Crystal record: TaRu2Ge (I4/mmm)

The starting structure is a calculated one from the Open Quantum Materials Database.

Method
Structure relaxed by r2SCAN in our DFT code. Also run on that structure: the hybrid HSE06 (our DFT code). Relaxed separately: PBEsol (our DFT code) and the machine-learned potential PET-OMAD-S.

Computing times, on virtual CPUs of a shared AMD EPYC server
Method | k-points | One run
r2SCAN (our DFT code) | 12×12×12 | 44 s on 1 CPU
r2SCAN (VASP) | 12×12×12 | not given
PBEsol (our DFT code) | 12×12×12 | 28 s on 1 CPU
r2SCAN+SOC (our DFT code) | 12×12×12 | 76 s on 1 CPU
HSE06 (our DFT code) | 11×11×11 | 30 s on 8 CPUs
PET-OMAD-S | n/a | under 1 s on 1 CPU
One run is the wall time to compute the 4-atom cell from scratch, at fixed geometry with those k-points, plus any analysis of its bands, orbitals and charges, which differs between methods.

The Fermi velocity is from interpolated bands, which at times puts it 10 to 20% too low. HSE06 tends to make a metal's bands too wide and its moments too large, so a GGA is often nearer to measurement. The density of states is a broadened average over interpolated bands, and can be 20% or more from the value at the Fermi level itself.

Structure
The crystal is tetragonal (I4/mmm). Its primitive cell in fractional coordinates:
a, b, c = 4.494, 4.494, 4.494 Å; α, β, γ = 125.01°, 125.01°, 81.52°
Ge 0.5 0.5 0
Ru 0.75 0.25 0.5
Ru 0.25 0.75 0.5
Ta 0 0 0

Properties
Property | r2SCAN | HSE06 | PBEsol | PET-OMAD-S
Formation energy (eV/atom) | −0.400 | n/a | −0.374 | −0.377
Volume per atom (Å³) | 14.65 | n/a | 14.48 | 14.43
Bulk modulus (GPa) | n/a | n/a | 264 | 247
Density of states at E_F (states/eV per atom) | 0.35 | 0.27 | 0.38 | n/a
Shear modulus (GPa) | n/a | n/a | 78 | 89
Debye temperature from elasticity (K) | n/a | n/a | 336 | 357
Highest phonon at Γ (cm⁻¹) | n/a | n/a | 225 | 226
Mean Fermi velocity (10⁵ m/s) | 5.3 | 6.5 | 5.1 | n/a

It has no band gap in r2SCAN, and the states at the Fermi level are mainly Ru d. It has none in HSE06 either.

Stability
At 0 K, PBEsol finds no imaginary vibration at the zone centre, though PET-OMAD-S finds it unstable, with imaginary vibration in a supercell of 32 atoms (down to 65i cm⁻¹).